Relaxed structures: SnGeSi2O8

Biaxial strain was applied to SnGeSi2O8 in the (100) plane. Positive strain is tensile. Indices refer to the conventional cell of the ordered crystal (C2). The atoms and the rest of the lattice relaxed, so that the only stress is the imposed one.

SnGeSi2O8 (C2), -2.4% biaxial strain in the (100) plane, relaxed in PBE (VASP):
{"group": "C2", "cell": {"a": 7.365, "b": 7.092, "c": 7.181, "beta": 90.06}, "sites": [["Ge", "2b", 0, 0.6795, 0.5], ["O", "4c", 0.0486, 0.1818, 0.2328], ["O", "4c", 0.0603, 0.8124, 0.3034], ["O", "4c", 0.182, 0.5319, 0.56], ["O", "4c", 0.2078, 0.4759, 0.9364], ["Si", "4c", 0.1834, 0.0005, 0.2613], ["Sn", "2a", 0, 0.3155, 0]]}

SnGeSi2O8 (C2), -1.2% biaxial strain in the (100) plane, relaxed in PBE (VASP):
{"group": "C2", "cell": {"a": 7.327, "b": 7.179, "c": 7.269, "beta": 90.0}, "sites": [["Ge", "2b", 0, 0.6832, 0.5], ["O", "4c", 0.0492, 0.1789, 0.2296], ["O", "4c", 0.0621, 0.8148, 0.3065], ["O", "4c", 0.1811, 0.5362, 0.5619], ["O", "4c", 0.2058, 0.4724, 0.9335], ["Si", "4c", 0.185, 0.0004, 0.2614], ["Sn", "2a", 0, 0.3113, 0]]}

SnGeSi2O8 (C2), +1.2% biaxial strain in the (100) plane, relaxed in PBE (VASP):
{"group": "C2", "cell": {"a": 7.25, "b": 7.354, "c": 7.446, "beta": 90.07}, "sites": [["Ge", "2b", 0, 0.3096, 0.5], ["O", "4c", 0.0504, 0.8273, 0.7768], ["O", "4c", 0.0661, 0.1804, 0.6874], ["O", "4c", 0.1791, 0.4553, 0.4336], ["O", "4c", 0.2017, 0.5344, 0.0721], ["Si", "4c", 0.1883, 0.9997, 0.7385], ["Sn", "2a", 0, 0.6964, 0]]}

SnGeSi2O8 (C2), +2.4% biaxial strain in the (100) plane, relaxed in PBE (VASP):
{"group": "C2", "cell": {"a": 7.215, "b": 7.441, "c": 7.534, "beta": 90.1}, "sites": [["Ge", "2b", 0, 0.3061, 0.5], ["O", "4c", 0.0511, 0.8305, 0.7802], ["O", "4c", 0.0686, 0.178, 0.6844], ["O", "4c", 0.178, 0.4509, 0.4313], ["O", "4c", 0.1993, 0.5378, 0.075], ["Si", "4c", 0.1901, 0.9997, 0.7385], ["Sn", "2a", 0, 0.7001, 0]]}

SnGeSi2O8 (C2), +2.4% biaxial strain in the (100) plane, other dimensions held, relaxed in PBE (VASP):
{"group": "C2", "cell": {"a": 7.288, "b": 7.441, "c": 7.534, "beta": 90.03}, "sites": [["Ge", "2b", 0, 0.305, 0.5], ["O", "4c", 0.0544, 0.831, 0.7811], ["O", "4c", 0.0714, 0.1772, 0.6831], ["O", "4c", 0.1757, 0.4497, 0.4299], ["O", "4c", 0.1982, 0.5396, 0.0752], ["Si", "4c", 0.1924, 0.9997, 0.7387], ["Sn", "2a", 0, 0.7006, 0]]}
